Relaxed structures from a DFT study of La on Li's site in LiTaO3 (R3c)

They can include metastable forms and reference structures, such as a clean host or a free molecule. Learned potentials proposed many of the starting structures, and made any amorphous part.

A periodic cell (LaLi15O48Ta16, charge +2), relaxed in r2SCAN:
80
Lattice="5.1374 -8.8982 0 -5.1374 -8.8982 0 -5.1374 -2.9661 -9.201" pbc="T T T"
Li -2.596 -16.314 -9.154
Li -5.117 -11.893 -9.152
Li -2.545 -7.39 -9.149
Ta -7.568 -10.337 -8.453
Ta -2.676 -10.285 -8.454
Ta -5.165 -6.079 -8.454
Ta -5.136 -14.831 -8.415
O -4.153 -19.537 -7.606
O -1.548 -11.624 -7.599
O -4.564 -4.423 -7.611
O -4.131 -16.172 -7.482
O -1.65 -15.057 -7.464
O -6.799 -15.026 -7.484
O -4.47 -13.287 -7.489
O -6.679 -11.701 -7.464
O -4.268 -10.552 -7.474
O -6.997 -8.819 -7.479
O -1.931 -8.831 -7.472
O -4.133 -7.322 -7.473
Li -5.125 -17.846 -6.936
Li -2.528 -13.315 -6.933
Li -2.616 -4.433 -6.938
Li -5.134 -8.899 -6.785
Ta 0.001 -11.869 -6.217
Ta -2.577 -16.317 -6.146
Ta -5.13 -11.879 -6.146
Ta -2.56 -7.41 -6.145
O -1.037 -13.168 -5.293
O -0.602 -10.31 -5.295
O -3.485 -3.215 -5.291
O -3.533 -17.676 -5.204
O -3.237 -14.782 -5.202
O -6.118 -13.216 -5.196
O -3.473 -12.022 -5.201
O -0.904 -7.594 -5.197
O -3.257 -5.893 -5.208
O -5.774 -10.348 -5.15
O -3.558 -8.73 -5.147
O -6.071 -7.617 -5.143
Li -0.048 -14.781 -4.614
Li -2.494 -10.365 -4.618
Li 0.005 -5.933 -4.571
Li -2.582 -1.552 -4.624
Ta -2.594 -13.36 -3.925
Ta -5.137 -8.901 -3.881
Ta 0.004 -8.874 -3.926
Ta -2.546 -4.465 -3.926
O -1.521 -14.625 -2.983
O -1.872 -11.826 -2.953
O -1.626 -9.157 -2.983
O -1.974 -2.904 -2.987
O -4.214 -13.528 -2.919
O 0.914 -13.505 -2.945
O 0.969 -10.254 -2.942
O 0.671 -7.377 -2.924
O -1.585 -5.784 -2.917
O -1.571 -18.009 -2.751
O -4.529 -7.428 -2.753
O -4.162 -10.157 -2.75
Li -2.532 -16.264 -2.27
Li 0.002 -11.862 -2.275
Li -2.543 -7.466 -2.273
Li -0.055 -2.964 -2.268
Ta 0.025 -14.665 -1.622
Ta -2.431 -10.488 -1.623
Ta 2.416 -10.451 -1.624
Ta 0.002 -5.939 -1.624
O -1.174 -15.874 -0.654
O -2.88 -8.836 -0.658
O -0.674 -13.221 -0.608
O 1.517 -11.773 -0.606
O -3.571 -11.64 -0.58
O -0.836 -10.598 -0.605
O 1.993 -8.877 -0.586
O -0.929 -7.243 -0.586
O -3.538 -6.172 -0.581
O 1.603 -6.087 -0.587
O -0.658 -4.464 -0.593
O -1.072 -1.979 -0.648
La -5.137 -8.896 -0.471

A periodic cell (LaLi37O114Ta38, charge +2), relaxed in r2SCAN:
190
Lattice="7.706 10.3812 4.6005 12.8434 -1.483 -4.6005 -5.1374 11.8642 -4.6005" pbc="T T T"
O 8.282 8.925 -7.608
O 6.158 10.612 -7.607
O 8.682 11.606 -7.608
Li 5.144 8.92 -6.902
Li 10.25 8.891 -6.904
Li 7.723 13.327 -6.904
Ta 10.303 5.934 -6.157
Ta 2.559 10.356 -6.157
Ta 7.707 10.381 -6.198
Ta 10.259 14.851 -6.157
O 12.189 3.119 -5.251
O 6.693 9.067 -5.266
O -0.823 10.131 -5.25
O 9.352 10.159 -5.267
O 7.077 11.917 -5.266
O 9.287 4.613 -5.206
O 6.79 5.733 -5.221
O 11.938 5.765 -5.204
O 4.492 7.451 -5.207
O 9.618 7.469 -5.238
O 1.594 9.025 -5.203
O 11.852 9.061 -5.205
O 4.229 10.182 -5.238
O 1.923 11.897 -5.207
O 12.191 11.911 -5.22
O 4.14 13.499 -5.22
O 9.274 13.493 -5.237
O 6.777 14.63 -5.207
O 11.912 14.633 -5.207
O 9.589 16.353 -5.204
O 11.756 17.894 -5.249
Li 10.284 2.994 -4.57
Li 2.578 7.396 -4.553
Li 7.699 7.427 -4.569
Li 12.856 7.43 -4.553
Li 0.023 11.842 -4.57
Li 10.268 11.85 -4.569
Li 5.153 11.863 -4.569
Li 7.687 16.314 -4.553
Li 12.815 16.303 -4.571
Ta 10.163 0.083 -3.867
Ta 7.724 4.455 -3.884
Ta 12.85 4.469 -3.856
Ta 0.015 8.882 -3.856
Ta 5.134 8.905 -3.88
Ta 10.27 8.891 -3.88
Ta 2.566 13.328 -3.884
Ta 7.714 13.346 -3.88
Ta -2.438 13.403 -3.866
Ta 12.829 13.359 -3.884
Ta 15.395 17.655 -3.866
Ta 10.254 17.79 -3.856
O 8.567 -0.18 -2.908
O 5.779 1.541 -2.932
O 10.912 1.553 -2.906
O 3.565 3.12 -2.911
O 8.704 3.134 -2.914
O 13.853 3.121 -2.932
O 11.203 4.249 -2.907
O 6.06 4.266 -2.932
O 3.22 5.982 -2.933
O 8.358 5.987 -2.914
O 13.498 5.999 -2.921
O 1.016 7.556 -2.92
O 6.155 7.594 -2.927
O 11.272 7.577 -2.925
O -1.654 8.688 -2.932
O 3.495 8.695 -2.925
O 8.623 8.699 -2.921
O 13.759 8.695 -2.933
O 0.647 10.419 -2.908
O 5.791 10.429 -2.922
O 10.896 10.432 -2.928
O 16.065 10.425 -2.912
O -1.542 12.018 -2.905
O 3.575 12.013 -2.913
O 8.705 12.016 -2.921
O 13.825 12.013 -2.932
O 0.931 13.141 -2.914
O 6.068 13.118 -2.928
O 11.186 13.143 -2.914
O 16.326 13.132 -2.931
O -1.869 14.917 -2.908
O 3.234 14.865 -2.933
O 8.352 14.871 -2.926
O 13.484 14.869 -2.915
O 16.423 16.406 -2.907
O 1.014 16.471 -2.931
O 6.14 16.466 -2.932
O 11.268 16.476 -2.907
O 3.489 17.599 -2.911
O 8.606 17.587 -2.921
O 13.748 17.572 -2.906
O 10.92 19.334 -2.932
Li 10.284 5.938 -2.278
Li 15.352 5.898 -2.264
Li 0.002 5.999 -2.265
Li 5.142 5.961 -2.277
Li 2.57 10.369 -2.278
Li 7.706 10.379 -2.298
Li 12.815 10.369 -2.277
Li 5.161 14.81 -2.277
Li 10.264 14.833 -2.277
Li 7.765 19.242 -2.265
Li 7.684 1.502 -2.242
Li 0.029 14.839 -2.241
Li 15.406 14.8 -2.242
Ta 0.018 3.14 -1.656
Ta 17.821 7.343 -1.656
Ta 5.282 20.659 -1.657
Ta 5.177 3.001 -1.604
Ta 10.279 2.956 -1.571
Ta 2.571 7.421 -1.571
Ta 7.716 7.404 -1.581
Ta 12.838 7.412 -1.571
Ta -0.009 11.865 -1.571
Ta 5.125 11.861 -1.58
Ta 10.28 11.876 -1.58
Ta 15.363 11.879 -1.604
Ta 2.581 16.261 -1.604
Ta 7.712 16.308 -1.571
Ta 12.851 16.32 -1.571
O 2.257 0.059 -0.668
O 19.373 10.821 -0.668
O 1.494 20.263 -0.668
O 4.211 1.7 -0.579
O 1.584 2.711 -0.602
O 6.81 2.76 -0.636
O 4.481 4.51 -0.638
O 9.605 4.503 -0.624
O 1.574 6.103 -0.611
O 6.704 6.092 -0.629
O 11.826 6.086 -0.638
O 4.223 7.196 -0.643
O 9.354 7.228 -0.605
O 14.479 7.208 -0.612
O 7.063 8.94 -0.587
O 17.41 8.913 -0.602
O 1.928 8.962 -0.639
O 12.208 8.957 -0.643
O 4.153 10.531 -0.603
O 9.278 10.543 -0.585
O 14.405 10.523 -0.637
O 1.667 11.676 -0.623
O 6.781 11.66 -0.587
O 11.923 11.656 -0.63
O 16.974 11.692 -0.581
O 4.494 13.395 -0.63
O 9.614 13.384 -0.604
O 14.756 13.415 -0.636
O 1.556 14.968 -0.635
O 6.69 14.991 -0.642
O 11.849 14.964 -0.622
O 4.236 16.111 -0.638
O 9.367 16.095 -0.639
O 1.938 17.751 -0.581
O 7.068 17.832 -0.612
O 4.126 19.52 -0.601
Li 7.688 4.446 0.025
Li 2.554 4.468 0.04
Li 5.123 8.852 -0.022
Li 10.323 8.906 -0.021
Li 15.402 8.874 0.04
Li 12.855 13.331 0.025
Li 2.577 13.363 0.025
Li 7.675 13.382 -0.021
Li 5.163 17.799 0.04
Ta 5.118 5.905 0.705
Ta 10.253 5.877 0.693
Ta 2.533 10.427 0.693
Ta 7.706 10.381 0.676
Ta 12.876 10.377 0.705
Ta 10.333 14.837 0.693
Ta 5.125 14.859 0.705
O 10.968 7.431 1.65
O 5.742 7.474 1.62
O 11.207 10.134 1.62
O 6.171 13.536 1.62
O 3.481 5.728 1.685
O 3.521 9.032 1.651
O 13.849 9.048 1.685
O 8.631 14.68 1.651
O 5.789 16.367 1.684
O 8.685 9.123 1.813
O 6.127 10.164 1.811
O 8.309 11.858 1.81
Li 7.653 7.397 2.31
Li 10.314 11.826 2.308
Li 5.15 11.917 2.31
La 7.706 10.382 4.114

A periodic cell (LaLi15O48Ta16, charge +2), relaxed in HSE06:
80
Lattice="5.1374 -8.8982 0 -5.1374 -8.8982 0 -5.1374 -2.9661 -9.201" pbc="T T T"
Li -7.682 -16.291 -9.162
Li -2.593 -16.313 -9.167
Li -5.119 -11.893 -9.164
Ta -7.573 -10.338 -8.453
Ta -2.673 -10.29 -8.455
Ta -5.164 -6.074 -8.454
Ta -5.136 -14.832 -8.415
O -4.149 -19.551 -7.609
O -1.538 -11.613 -7.602
O -4.579 -4.418 -7.614
O -4.128 -16.157 -7.479
O -1.638 -15.068 -7.464
O -6.788 -15.037 -7.483
O -4.486 -13.289 -7.488
O -6.677 -11.684 -7.461
O -4.253 -10.563 -7.473
O -7.015 -8.825 -7.477
O -1.949 -8.835 -7.47
O -4.133 -7.302 -7.47
Li -5.127 -17.849 -6.948
Li -2.527 -13.318 -6.945
Li -2.617 -4.434 -6.949
Li -5.134 -8.901 -6.801
Ta 0.002 -11.869 -6.213
Ta -2.575 -16.319 -6.144
Ta -5.129 -11.878 -6.144
Ta -2.562 -7.411 -6.144
O -1.038 -13.152 -5.287
O -0.586 -10.314 -5.291
O -3.497 -3.225 -5.286
O -3.538 -17.66 -5.201
O -3.22 -14.786 -5.199
O -6.121 -13.198 -5.191
O -3.483 -12.035 -5.199
O -0.917 -7.606 -5.194
O -3.239 -5.896 -5.205
O -5.759 -10.348 -5.147
O -3.561 -8.717 -5.143
O -6.079 -7.628 -5.141
Li -0.047 -14.781 -4.625
Li -2.493 -10.367 -4.629
Li 0.006 -5.934 -4.583
Li -2.582 -1.554 -4.635
Ta -2.594 -13.362 -3.922
Ta -5.137 -8.901 -3.874
Ta 0.002 -8.875 -3.924
Ta -2.546 -4.465 -3.922
O -1.52 -14.61 -2.976
O -1.614 -9.166 -2.979
O -1.989 -2.908 -2.981
O -4.202 -13.54 -2.915
O 0.924 -13.518 -2.939
O -1.891 -11.828 -2.946
O 0.974 -10.238 -2.935
O 0.653 -7.38 -2.92
O -1.581 -5.767 -2.911
O -1.561 -18.02 -2.749
O -4.157 -10.14 -2.743
O -4.545 -7.429 -2.748
Li -2.532 -16.27 -2.28
Li 0.001 -11.864 -2.286
Li -2.547 -7.468 -2.283
Li -0.054 -2.964 -2.28
Ta 0.025 -14.67 -1.621
Ta -2.435 -10.486 -1.623
Ta 2.42 -10.449 -1.623
Ta 0.003 -5.939 -1.621
O -2.882 -8.837 -0.654
O -1.17 -15.874 -0.649
O -0.657 -13.227 -0.606
O 1.517 -11.756 -0.603
O -3.572 -11.621 -0.577
O -0.849 -10.607 -0.602
O 2.011 -8.883 -0.583
O -0.938 -7.225 -0.583
O -3.551 -6.183 -0.579
O 1.595 -6.104 -0.586
O -0.637 -4.462 -0.592
O -1.073 -1.977 -0.647
La -5.139 -8.894 -0.473

A periodic cell (LaLi15O48Ta16, charge +1, net moment 1 μB), relaxed in HSE06:
80
Lattice="5.1374 -8.8982 0 -5.1374 -8.8982 0 -5.1374 -2.9661 -9.201" pbc="T T T"
Li -7.683 -16.281 -9.17
Li -5.133 -11.897 -9.173
Li -2.597 -16.341 -9.148
Ta -7.567 -10.373 -8.494
Ta -2.675 -10.291 -8.46
Ta -5.154 -6.075 -8.468
Ta -5.143 -14.825 -8.42
O -1.553 -11.618 -7.602
O -4.578 -4.423 -7.593
O -4.179 -19.534 -7.544
O -4.142 -16.143 -7.477
O -6.795 -15.037 -7.485
O -1.634 -15.048 -7.466
O -4.487 -13.285 -7.491
O -4.26 -10.56 -7.475
O -7.064 -8.796 -7.473
O -1.945 -8.84 -7.467
O -4.135 -7.307 -7.466
O -6.696 -11.713 -7.448
Li -5.107 -17.848 -6.946
Li -2.521 -13.321 -6.927
Li -2.618 -4.442 -6.936
Li -5.175 -8.905 -6.833
Ta -2.552 -16.335 -6.176
Ta -5.139 -11.875 -6.15
Ta 0.023 -11.838 -6.229
Ta -2.563 -7.42 -6.144
O -1.041 -13.148 -5.283
O -0.61 -10.313 -5.262
O -3.495 -3.226 -5.269
O -3.535 -17.648 -5.187
O -3.226 -14.781 -5.211
O -6.12 -13.201 -5.183
O -3.493 -12.031 -5.206
O -5.768 -10.348 -5.154
O -0.916 -7.601 -5.196
O -3.234 -5.898 -5.202
O -3.553 -8.719 -5.137
O -6.064 -7.624 -5.143
Li -0.053 -14.768 -4.653
Li -5.113 -14.833 -4.582
Li -2.494 -10.378 -4.619
Li -2.584 -1.549 -4.645
Ta -2.577 -13.375 -3.959
Ta -5.142 -8.9 -3.877
Ta 0.007 -8.885 -3.937
Ta -2.544 -4.462 -3.917
O -1.52 -14.628 -2.978
O -1.905 -11.838 -2.954
O -1.619 -9.162 -2.988
O -1.981 -2.911 -2.972
O -4.197 -13.538 -2.923
O 0.924 -13.518 -2.932
O 0.981 -10.24 -2.932
O 0.64 -7.384 -2.908
O -1.588 -5.771 -2.904
O -1.567 -18.016 -2.756
O -4.164 -10.151 -2.76
O -4.537 -7.436 -2.748
Li -2.535 -16.273 -2.288
Li -0.012 -11.859 -2.292
Li -2.538 -7.474 -2.304
Li -0.038 -2.967 -2.281
Ta 0.015 -14.673 -1.628
Ta -2.434 -10.483 -1.649
Ta 2.427 -10.446 -1.615
Ta 0.022 -5.927 -1.632
O -2.829 -8.824 -0.685
O -1.169 -15.893 -0.65
O -0.657 -13.238 -0.601
O 1.529 -11.758 -0.598
O -3.578 -11.617 -0.562
O -0.841 -10.623 -0.61
O 1.992 -8.877 -0.587
O -3.565 -6.199 -0.583
O 1.617 -6.087 -0.587
O -0.645 -4.445 -0.601
O -1.065 -1.949 -0.642
O -0.886 -7.185 -0.539
La -5.09 -8.889 -0.446

A periodic cell (LaLi15O48Ta16, charge +2), relaxed in DD-RSH-CAM:
80
Lattice="5.1374 -8.8982 0 -5.1374 -8.8982 0 -5.1374 -2.9661 -9.201" pbc="T T T"
Li -7.678 -16.295 -9.172
Li -2.594 -16.309 -9.177
Li -5.124 -11.896 -9.174
Ta -7.574 -10.339 -8.456
Ta -2.671 -10.291 -8.457
Ta -5.165 -6.072 -8.457
Ta -5.136 -14.832 -8.416
O -4.139 -19.566 -7.605
O -1.529 -11.597 -7.598
O -4.597 -4.419 -7.609
O -4.12 -16.139 -7.476
O -6.777 -15.053 -7.479
O -1.627 -15.083 -7.462
O -4.506 -13.291 -7.484
O -6.669 -11.666 -7.459
O -4.24 -10.578 -7.471
O -7.035 -8.829 -7.475
O -1.968 -8.837 -7.468
O -4.126 -7.284 -7.468
Li -5.13 -17.847 -6.957
Li -7.751 -13.332 -6.958
Li -2.529 -13.321 -6.954
Li -5.135 -8.901 -6.816
Ta 0.002 -11.869 -6.21
Ta -2.574 -16.318 -6.145
Ta -5.129 -11.877 -6.145
Ta -2.562 -7.412 -6.145
O -1.044 -13.137 -5.282
O -0.571 -10.316 -5.287
O -3.507 -3.237 -5.283
O -3.546 -17.642 -5.196
O -3.201 -14.788 -5.194
O -6.128 -13.18 -5.186
O -3.494 -12.051 -5.195
O -0.928 -7.621 -5.189
O -3.219 -5.897 -5.201
O -5.742 -10.349 -5.146
O -3.569 -8.7 -5.141
O -6.088 -7.641 -5.139
Li -0.048 -14.781 -4.639
Li -2.493 -10.367 -4.641
Li 0.005 -5.935 -4.596
Li -2.582 -1.555 -4.648
Ta -2.592 -13.361 -3.921
Ta -5.137 -8.901 -3.879
Ta 0.001 -8.876 -3.922
Ta -2.547 -4.464 -3.921
O -1.513 -14.594 -2.973
O -1.605 -9.18 -2.975
O -2.006 -2.909 -2.979
O -4.191 -13.557 -2.912
O 0.934 -13.534 -2.931
O -1.91 -11.829 -2.938
O 0.983 -10.22 -2.927
O 0.633 -7.381 -2.917
O -1.572 -5.749 -2.908
O -1.55 -18.033 -2.747
O -4.152 -10.123 -2.743
O -4.562 -7.433 -2.747
Li -2.529 -16.272 -2.286
Li 0.001 -11.864 -2.297
Li -2.55 -7.47 -2.289
Li -0.054 -2.961 -2.287
Ta 0.022 -14.672 -1.62
Ta -2.436 -10.481 -1.621
Ta 2.424 -10.451 -1.622
Ta 0.003 -5.939 -1.619
O -2.878 -8.836 -0.653
O -1.172 -15.87 -0.647
O -0.638 -13.231 -0.601
O 1.511 -11.737 -0.598
O -3.579 -11.603 -0.574
O -0.863 -10.621 -0.598
O 2.03 -8.886 -0.581
O -0.951 -7.208 -0.582
O -3.564 -6.197 -0.576
O 1.586 -6.124 -0.585
O -0.616 -4.46 -0.59
O -1.075 -1.981 -0.646
La -5.137 -8.897 -0.472

A periodic cell (LaLi15O48Ta16, charge +1, net moment 1 μB), relaxed in DD-RSH-CAM:
80
Lattice="5.1374 -8.8982 0 -5.1374 -8.8982 0 -5.1374 -2.9661 -9.201" pbc="T T T"
Li -7.679 -16.286 -9.178
Li -2.596 -16.34 -9.156
Li -5.14 -11.899 -9.185
Ta -7.575 -10.384 -8.503
Ta -2.677 -10.294 -8.46
Ta -5.16 -6.066 -8.463
Ta -5.14 -14.827 -8.419
O -1.553 -11.605 -7.594
O -4.588 -4.418 -7.598
O -4.188 -19.545 -7.508
O -4.139 -16.124 -7.47
O -6.783 -15.053 -7.483
O -1.623 -15.056 -7.463
O -4.507 -13.287 -7.491
O -4.253 -10.572 -7.476
O -7.086 -8.782 -7.468
O -1.967 -8.843 -7.463
O -4.132 -7.283 -7.465
O -6.693 -11.713 -7.448
Li -5.113 -17.846 -6.946
Li -2.525 -13.323 -6.931
Li -5.183 -8.903 -6.853
Li -2.616 -4.443 -6.94
Ta -2.549 -16.348 -6.177
Ta -5.147 -11.872 -6.155
Ta 0.021 -11.83 -6.221
Ta -2.563 -7.419 -6.145
O -1.051 -13.137 -5.283
O -3.508 -3.242 -5.259
O -3.546 -17.634 -5.181
O -3.208 -14.783 -5.21
O -6.127 -13.183 -5.177
O -3.509 -12.047 -5.205
O -5.756 -10.346 -5.155
O -0.597 -10.315 -5.249
O -0.929 -7.615 -5.19
O -3.216 -5.901 -5.198
O -3.563 -8.703 -5.137
O -6.074 -7.637 -5.134
Li -0.054 -14.766 -4.66
Li -2.587 -1.551 -4.654
Li -5.113 -14.831 -4.593
Li -2.496 -10.38 -4.631
Ta -2.58 -13.377 -3.963
Ta -5.14 -8.901 -3.876
Ta 0.008 -8.882 -3.928
Ta -2.545 -4.462 -3.915
O -1.513 -14.61 -2.978
O -1.907 -11.839 -2.956
O -1.606 -9.182 -2.991
O -1.998 -2.912 -2.966
O -4.183 -13.552 -2.922
O 0.936 -13.534 -2.926
O 0.993 -10.217 -2.92
O 0.629 -7.379 -2.911
O -1.577 -5.752 -2.903
O -1.553 -18.027 -2.751
O -4.155 -10.143 -2.765
O -4.554 -7.442 -2.747
Li -2.529 -16.271 -2.293
Li -0.002 -11.859 -2.302
Li -2.536 -7.476 -2.316
Li -0.038 -2.966 -2.287
Ta -2.435 -10.491 -1.65
Ta 0.013 -14.675 -1.627
Ta 2.438 -10.444 -1.611
Ta 0.018 -5.931 -1.624
O -2.819 -8.844 -0.714
O -1.169 -15.888 -0.645
O -0.639 -13.24 -0.599
O 1.529 -11.736 -0.592
O -3.58 -11.603 -0.567
O -0.853 -10.642 -0.616
O 2.01 -8.88 -0.584
O -0.894 -7.177 -0.559
O -3.579 -6.209 -0.589
O 1.61 -6.104 -0.586
O -0.62 -4.438 -0.6
O -1.057 -1.941 -0.639
La -5.074 -8.873 -0.426
